Hf3Ti3Ge2Si (P-62m)

The starting structure is a calculated one from the Open Quantum Materials Database.

Method
The geometry is from r2SCAN (VASP, 500 eV cutoff) under symmetry constraints. Single-point runs followed with the hybrid HSE06 (VASP). Values from PBEsol (VASP) follow a separate relaxation.

Computing times, on virtual CPUs of a shared Intel Xeon server
Method | k-points | One run
r2SCAN (VASP) | 6×6×10 | not given
r2SCAN (GPAW) | 6×6×10 | 4.1 min on 8 CPUs
PBEsol (VASP) | 6×6×10 | not given
r2SCAN+rVV10 (VASP) | 6×6×10 | not given
HSE06 (VASP) | 6×6×10 | not given
PBEsol+DMFT (w2dynamics) | 10×6×6 | not given
One run is the wall time to compute the 9-atom cell from scratch, at fixed geometry with those k-points, plus any analysis of its bands, orbitals and charges, which differs between methods. HSE06 (VASP) takes its exact exchange from every second k-point along each axis. DMFT's k-points and times are for primitive cells, which can have fewer atoms, and one run covers its bands and all the iterations of its loop.

HSE06 tends to make a metal's bands too wide and its moments too large, so a GGA is often nearer to measurement. The density of states is a broadened average over interpolated bands, and can be 20% or more from the value at the Fermi level itself.

Structure
The crystal is hexagonal (P-62m). Its primitive cell in JSON:
{"lattice_angstrom": [[7.0044, 0.0, 0.0], [-3.5022, 6.066, 0.0], [0.0, 0.0, 3.6941]], "species": ["Si", "Ti", "Ti", "Ti", "Ge", "Ge", "Hf", "Hf", "Hf"], "fractional": [[0.0, 0.0, 0.0], [0.7552, 0.0, 0.5], [0.2448, 0.2448, 0.5], [0.0, 0.7552, 0.5], [0.3333, 0.6667, 0.5], [0.6667, 0.3333, 0.5], [0.4027, 0.0, 0.0], [0.5973, 0.5973, 0.0], [0.0, 0.4027, 0.0]]}

Stability
At 0 K, the machine-learned potential PET-OMat-S finds no imaginary vibration in a supercell of 18 atoms.

Properties
Formation energy (eV/atom): r2SCAN gives −0.790, PBEsol gives −0.790
Volume per atom (Å³): r2SCAN gives 17.44, PBEsol gives 17.08
Density of states at E_F (states/eV per atom): r2SCAN gives 0.47, HSE06 gives 0.33, PBEsol gives 0.50

It has no band gap in r2SCAN, and the states at the Fermi level are mainly Ti d and Hf d. It has none in HSE06 either. Dynamical mean-field theory (PBEsol+DMFT in w2dynamics; U = 3.7 eV and J = 0.57 eV on Ti d) describes the paramagnet at 600 K. Such results depend on U and J. The paramagnet is a Fermi liquid. It has a mass enhancement of 1.1 and no large unscreened d moment.